Relaxed structures: In3GaP4

In In3GaP4, every P atom was replaced by N, As or Sb. Each began in the structure of In3GaP4, and the atoms and the lattice relaxed within its symmetry.

In3GaAs4 (P-43m), held on the lattice of In3GaP4, relaxed in PBEsol (VASP):
{"group": "P-43m", "cell": {"a": 5.766}, "sites": [["As", "4e", 0.239, 0.239, 0.239], ["Ga", "1a", 0, 0, 0], ["In", "3c", 0, 0.5, 0.5]]}
